Relaxed structures: In2TeSe

One point defect at a time was put into In2TeSe: Se-on-In antisite; Te-on-In antisite; Se-on-Te antisite. The perfect cell has 28 atoms. Its lattice was held, and the atoms relaxed.

A neutral Se-on-In antisite in In2TeSe (R-3m), 28-atom cell, relaxed in r2SCAN (VASP):
{"group": "R3", "cell": {"a": 11.359, "c": 20.825}, "sites": [["In", "3a", 0, 0, 0.5405], ["In", "9b", 0.0468, 0.2434, 0.208], ["In", "9b", 0.0484, 0.2405, 0.6974], ["In", "9b", 0.1416, 0.7133, 0.5397], ["In", "9b", 0.1443, 0.718, 0.0276], ["Se", "3a", 0, 0, 0.055], ["Se", "3a", 0, 0, 0.2812], ["Se", "9b", 0.0335, 0.2414, 0.9469], ["Se", "9b", 0.1491, 0.7145, 0.2852], ["Te", "3a", 0, 0, 0.7854], ["Te", "9b", 0.0472, 0.2371, 0.4505], ["Te", "9b", 0.1428, 0.7168, 0.7907]]}

A neutral Se-on-In antisite in In2TeSe (R-3m), 28-atom cell, relaxed in PBEsol (VASP):
{"group": "R3", "cell": {"a": 11.24, "c": 20.59}, "sites": [["In", "3a", 0, 0, 0.5414], ["In", "9b", 0.0451, 0.242, 0.2086], ["In", "9b", 0.0491, 0.2403, 0.6974], ["In", "9b", 0.1389, 0.71, 0.5404], ["In", "9b", 0.1451, 0.7185, 0.0282], ["Se", "3a", 0, 0, 0.046], ["Se", "3a", 0, 0, 0.2824], ["Se", "9b", 0.0398, 0.2403, 0.9489], ["Se", "9b", 0.1456, 0.7148, 0.2859], ["Te", "3a", 0, 0, 0.7855], ["Te", "9b", 0.0482, 0.2371, 0.4509], ["Te", "9b", 0.1428, 0.7142, 0.7879]]}

A neutral Te-on-In antisite in In2TeSe (R-3m), 28-atom cell, relaxed in r2SCAN (VASP):
{"group": "R3", "cell": {"a": 11.359, "c": 20.825}, "sites": [["In", "3a", 0, 0, 0.5409], ["In", "9b", 0.046, 0.2375, 0.6978], ["In", "9b", 0.0488, 0.2417, 0.2075], ["In", "9b", 0.1438, 0.7166, 0.5411], ["In", "9b", 0.1445, 0.7154, 0.0283], ["Se", "3a", 0, 0, 0.281], ["Se", "9b", 0.039, 0.2473, 0.9482], ["Se", "9b", 0.1481, 0.7131, 0.2861], ["Te", "3a", 0, 0, 0.0411], ["Te", "3a", 0, 0, 0.7867], ["Te", "9b", 0.0463, 0.2362, 0.4512], ["Te", "9b", 0.139, 0.7174, 0.7899]]}

A neutral Te-on-In antisite in In2TeSe (R-3m), 28-atom cell, relaxed in PBEsol (VASP):
{"group": "R3", "cell": {"a": 11.24, "c": 20.59}, "sites": [["In", "3a", 0, 0, 0.5416], ["In", "9b", 0.0462, 0.2372, 0.6976], ["In", "9b", 0.0481, 0.2407, 0.2081], ["In", "9b", 0.1424, 0.7146, 0.5415], ["In", "9b", 0.1443, 0.7151, 0.0288], ["Se", "3a", 0, 0, 0.2828], ["Se", "9b", 0.0444, 0.2453, 0.9497], ["Se", "9b", 0.1446, 0.713, 0.2864], ["Te", "3a", 0, 0, 0.0353], ["Te", "3a", 0, 0, 0.7866], ["Te", "9b", 0.0467, 0.2361, 0.4513], ["Te", "9b", 0.1394, 0.7155, 0.788]]}

A neutral Se-on-Te antisite in In2TeSe (R-3m), 28-atom cell, relaxed in r2SCAN (VASP):
{"group": "R-3", "cell": {"a": 11.359, "c": 20.825}, "sites": [["In", "6c", 0, 0, 0.2451], ["In", "18f", 0.046, 0.2295, 0.9139], ["In", "18f", 0.0492, 0.2402, 0.4224], ["Se", "3a", 0, 0, 0], ["Se", "3b", 0, 0, 0.5], ["Se", "18f", 0.0471, 0.2357, 0.1661], ["Te", "18f", 0.0486, 0.239, 0.666]]}

A neutral Se-on-Te antisite in In2TeSe (R-3m), 28-atom cell, relaxed in PBEsol (VASP):
{"group": "R-3", "cell": {"a": 11.24, "c": 20.59}, "sites": [["In", "6c", 0, 0, 0.2448], ["In", "18f", 0.0457, 0.2295, 0.9137], ["In", "18f", 0.0491, 0.24, 0.4227], ["Se", "3a", 0, 0, 0], ["Se", "3b", 0, 0, 0.5], ["Se", "18f", 0.0463, 0.2365, 0.1665], ["Te", "18f", 0.0486, 0.2388, 0.6661]]}
